Sr3MgFe2O6 (P4/mmm)

Sr3MgFe2O6 was modelled from Sr3CuFe2O6 (P4/mmm; itself made from SrFeO2 by substitution) by replacing Cu by Mg.

How was it computed?
Structure relaxed by PBEsol in the program Quantum ESPRESSO. Relaxed separately: the machine-learned potential PET-OMat-S and r2SCAN+rVV10 (our DFT code).

Computing times, on virtual CPUs of a shared Intel Xeon (Granite Rapids) server
Method | k-points | One run
PBEsol (Quantum ESPRESSO) | 8×8×3 | not given
r2SCAN+rVV10 (our DFT code) | 8×8×3 | 1.8 min on 2 CPUs
HSE06 (our DFT code) | 5×5×2 | 3.8 min on 2 CPUs
PET-OMat-S | n/a | under 1 s on 1 CPU
One run is the wall time to compute the 12-atom cell from scratch, at fixed geometry with those k-points, plus any analysis of its bands, orbitals and charges, which differs between methods.

PBEsol often misses the gap of magnetic compounds like this one. The spins were started parallel, and another order may lie lower.

Where are the atoms?
The crystal is tetragonal (P4/mmm). Its primitive cell in JSON:
{"lattice_angstrom": [[-3.919, 0.0, 0.0], [0.0, -3.919, 0.0], [0.0, 0.0, 10.2857]], "species": ["O", "O", "O", "O", "O", "O", "Fe", "Fe", "Mg", "Sr", "Sr", "Sr"], "fractional": [[0.5, 0.0, 0.8349], [0.0, 0.5, 0.8349], [0.5, 0.0, 0.1651], [0.0, 0.5, 0.1651], [0.5, 0.0, 0.5], [0.0, 0.5, 0.5], [0.0, 0.0, 0.8393], [0.0, 0.0, 0.1607], [0.0, 0.0, 0.5], [0.5, 0.5, 0.0], [0.5, 0.5, 0.34], [0.5, 0.5, 0.66]]}

What is known of its stability?
At 0 K, PET-OMat-S finds it unstable, with imaginary vibration at the zone centre (down to 41i cm⁻¹).

What does the calculation predict?
Method | Formation energy (eV/atom) | Spin moment per atom (μB) | Volume per atom (Å³) | Bulk modulus (GPa)
PBEsol | −2.181 | 0.53 | 13.16 | n/a
PET-OMat-S | n/a | n/a | 14.31 | 91
r2SCAN+rVV10 | −2.427 | 0.62 | 13.55 | n/a

It has no band gap in PBEsol, and the states at the Fermi level are mainly Fe d.